Cubic Ag2PtCl6 from first principles

Ag2PtCl6 was built from K2PtCl6 (Fm-3m) by replacing K by Ag.

Method
r2SCAN: meta-GGA DFT (VASP), gave the structure
HSE06@PBE: hybrid DFT (GPAW), at the r2SCAN geometry
PBEsol: plane-wave DFT (VASP), relaxed for itself

Computing times, on virtual CPUs of a shared server
Method | k-points | One run
r2SCAN (VASP) | 4×4×4 | not given
r2SCAN (GPAW) | 4×4×4 | 2.1 min on 2 CPUs
PBEsol (VASP) | 4×4×4 | not given
SCAN (VASP) | 4×4×4 | not given
HSE06@PBE (GPAW) | 3×3×3 | 1.8 min on 2 CPUs
One run is the wall time to compute the 9-atom cell from scratch, at fixed geometry with those k-points, plus any analysis of its bands, orbitals and charges, which differs between methods.

A machine-learned potential finds that this structure, once disturbed, distorts and gains at least 155 meV per atom. The HSE06@PBE k-mesh misses a band edge, which was reached by a step of 0.49 eV along the r2SCAN bands. Spin-orbit coupling is left out of the properties listed below, though the crystal holds Pt.

Structure
data_Ag2PtCl6
_symmetry_space_group_name_H-M 'Fm-3m'
_symmetry_Int_Tables_number 225
_cell_length_a 9.385
_cell_length_b 9.385
_cell_length_c 9.385
_cell_angle_alpha 90
_cell_angle_beta 90
_cell_angle_gamma 90
loop_
_atom_site_label
_atom_site_fract_x
_atom_site_fract_y
_atom_site_fract_z
Cl1 0 0 0.2457
Ag1 0.25 0.25 0.25
Pt1 0 0 0

Pt has 6 Cl at 2.31 Å.

Properties
Band gap (eV): r2SCAN gives 1.66, HSE06@PBE gives 2.74, PBEsol gives 1.26
Formation energy (eV/atom): r2SCAN gives −0.494, PBEsol gives −0.315
Volume per atom (Å³): r2SCAN gives 22.96, PBEsol gives 22.06
Harmonic-mean electron mass (m_e): r2SCAN gives 0.537, PBEsol gives 0.484
Harmonic-mean hole mass (m_e): r2SCAN gives 1.72, PBEsol gives 1.59
Highest TO phonon at Γ (cm⁻¹): PBEsol gives 379

In r2SCAN the gap is direct; the valence edge is mainly Cl p and Pt d; the conduction edge is mainly Pt d and Cl p.

Stability
At 0 K, PBEsol finds it unstable, with imaginary vibration at the zone centre (down to 136i cm⁻¹).